Computed properties of CoIr2PdSi2Ge2 (Pm)

This crystal was derived from CoPt2PdGe4 (Pm; itself made from PdGe by substitution) by replacing Pt by Ir, then making a 1 + 1 superlattice of Ge and Si (010) planes (on the ordered crystal's own axes).

VASP relaxed the cell in r2SCAN, with PBE PAW potentials (Si, Co, Ge_d, Pd, Ir), a 500 eV cutoff, Gaussian smearing of 0.1 eV. A copy was also relaxed with PBEsol (VASP) and the machine-learned potential SevenNet-l3i5.

Computing times, on virtual CPUs of a shared Intel Xeon server
Method | k-points | One run
r2SCAN (VASP) | 10×7×6 | not given
r2SCAN (GPAW) | 10×7×6 | 7 min on 8 CPUs
PBEsol (VASP) | 10×7×6 | not given
v2-sregTM (VASP) | 10×7×6 | not given
SevenNet-l3i5 | n/a | under 1 s on 1 CPU
One run is the wall time to compute the 8-atom cell from scratch, at fixed geometry with those k-points, plus any analysis of its bands, orbitals and charges, which differs between methods.

The properties listed below are for a state with no moment on Co. The density of states is a broadened average over interpolated bands, and can be 20% or more from the value at the Fermi level itself.

data_CoIr2PdSi2Ge2
_symmetry_space_group_name_H-M 'Pm'
_symmetry_Int_Tables_number 6
_cell_length_a 5.468
_cell_length_b 3.395
_cell_length_c 6.217
_cell_angle_alpha 90
_cell_angle_beta 90.14
_cell_angle_gamma 90
loop_
_atom_site_label
_atom_site_fract_x
_atom_site_fract_y
_atom_site_fract_z
Co1 0.5021 0 0.287
Si1 0.2058 0.5 0.4114
Ge1 0.8017 0 0.5658
Si2 0.6742 0.5 0.085
Ge2 0.3275 0 0.9374
Pd1 0.9934 0.5 0.8123
Ir1 0.0001 0 0.2122
Ir2 0.4951 0.5 0.6889

At 0 K, SevenNet-l3i5 finds it unstable, with imaginary vibration in a supercell of 16 atoms (down to 31i cm⁻¹).

Method | Formation energy (eV/atom) | Volume per atom (Å³) | Bulk modulus (GPa) | Density of states within 0.4 eV of E_F (states/eV per atom)
r2SCAN | −0.474 | 14.42 | n/a | 0.30
PBEsol | −0.537 | 14.24 | n/a | 0.35
SevenNet-l3i5 | −0.471 | 14.74 | 153 | n/a

It has no band gap in r2SCAN, and the states at the Fermi level are mainly Ir d and Co d.